Relaxed structures: AuSi2N3

Biaxial strain was applied to AuSi2N3 in the (100) plane. Positive strain is tensile. Indices refer to the conventional cell of the ordered crystal (Cmc21). The atoms and the rest of the lattice relaxed, so that the only stress is the imposed one.

AuSi2N3 (Cmc21), relaxed in r2SCAN (VASP):
{"group": "Cmc2_1", "cell": {"a": 9.546, "b": 5.579, "c": 5.007}, "sites": [["Au", "4a", 0, 0.4343, 0.4138], ["N", "4a", 0, 0.1974, 0.0845], ["N", "8b", 0.2206, 0.1292, 0.6821], ["Si", "8b", 0.1773, 0.1433, 0.0247]]}

AuSi2N3 (Cmc21), relaxed in PBEsol (GPAW):
{"group": "Cmc2_1", "cell": {"a": 9.551, "b": 5.595, "c": 5.022}, "sites": [["Au", "4a", 0, 0.4287, 0.4232], ["N", "4a", 0, 0.1998, 0.0872], ["N", "8b", 0.2193, 0.1296, 0.6787], ["Si", "8b", 0.1772, 0.1446, 0.0221]]}

AuSi2N3 (Cmc21), -1.2% biaxial strain in the (100) plane, relaxed in r2SCAN (VASP):
{"group": "Cmc2_1", "cell": {"a": 9.612, "b": 5.513, "c": 4.947}, "sites": [["Au", "4a", 0, 0.4235, 0.5735], ["N", "4a", 0, 0.1946, 0.9158], ["N", "8b", 0.2202, 0.1301, 0.3215], ["Si", "8b", 0.1759, 0.1446, 0.9779]]}

AuSi2N3 (Cmc21), -1.2% biaxial strain in the (100) plane, relaxed in PBEsol (GPAW):
{"group": "Cmc2_1", "cell": {"a": 9.624, "b": 5.528, "c": 4.961}, "sites": [["Au", "4a", 0, 0.418, 0.5632], ["N", "4a", 0, 0.1971, 0.9125], ["N", "8b", 0.2185, 0.1309, 0.3254], ["Si", "8b", 0.1755, 0.1461, 0.9807]]}

AuSi2N3 (Cmc21), +1.2% biaxial strain in the (100) plane, relaxed in r2SCAN (VASP):
{"group": "Cmc2_1", "cell": {"a": 9.481, "b": 5.647, "c": 5.067}, "sites": [["Au", "4a", 0, 0.4463, 0.4003], ["N", "4a", 0, 0.2004, 0.085], ["N", "8b", 0.2209, 0.1283, 0.6857], ["Si", "8b", 0.1787, 0.1423, 0.0277]]}

AuSi2N3 (Cmc21), +1.2% biaxial strain in the (100) plane, relaxed in PBEsol (GPAW):
{"group": "Cmc2_1", "cell": {"a": 9.48, "b": 5.662, "c": 5.082}, "sites": [["Au", "4a", 0, 0.4408, 0.4087], ["N", "4a", 0, 0.2025, 0.0871], ["N", "8b", 0.2199, 0.1285, 0.6829], ["Si", "8b", 0.1789, 0.1434, 0.0252]]}

AuSi2N3 (Cmc21), +2.4% biaxial strain in the (100) plane, relaxed in r2SCAN (VASP):
{"group": "Cmc2_1", "cell": {"a": 9.417, "b": 5.714, "c": 5.127}, "sites": [["Au", "4a", 0, 0.4578, 0.3877], ["N", "4a", 0, 0.2036, 0.0854], ["N", "8b", 0.2209, 0.1274, 0.689], ["Si", "8b", 0.1799, 0.1416, 0.0305]]}

AuSi2N3 (Cmc21), +2.4% biaxial strain in the (100) plane, relaxed in PBEsol (GPAW):
{"group": "Cmc2_1", "cell": {"a": 9.409, "b": 5.729, "c": 5.142}, "sites": [["Au", "4a", 0, 0.453, 0.3947], ["N", "4a", 0, 0.2054, 0.0872], ["N", "8b", 0.2201, 0.1275, 0.6867], ["Si", "8b", 0.1804, 0.1425, 0.0284]]}

AuSi2N3 (Cmc21), +2.4% biaxial strain in the (100) plane, other dimensions held, relaxed in r2SCAN (VASP):
{"group": "Cmc2_1", "cell": {"a": 9.546, "b": 5.714, "c": 5.127}, "sites": [["Au", "4a", 0, 0.4599, 0.3841], ["N", "4a", 0, 0.2026, 0.0842], ["N", "8b", 0.2216, 0.1269, 0.6902], ["Si", "8b", 0.1793, 0.1423, 0.0316]]}

AuSi2N3 (Cmc21), +2.4% biaxial strain in the (100) plane, other dimensions held, relaxed in PBEsol (GPAW):
{"group": "Cmc2_1", "cell": {"a": 9.551, "b": 5.729, "c": 5.142}, "sites": [["Au", "4a", 0, 0.4567, 0.389], ["N", "4a", 0, 0.2041, 0.0858], ["N", "8b", 0.2212, 0.1266, 0.6886], ["Si", "8b", 0.1798, 0.1433, 0.03]]}
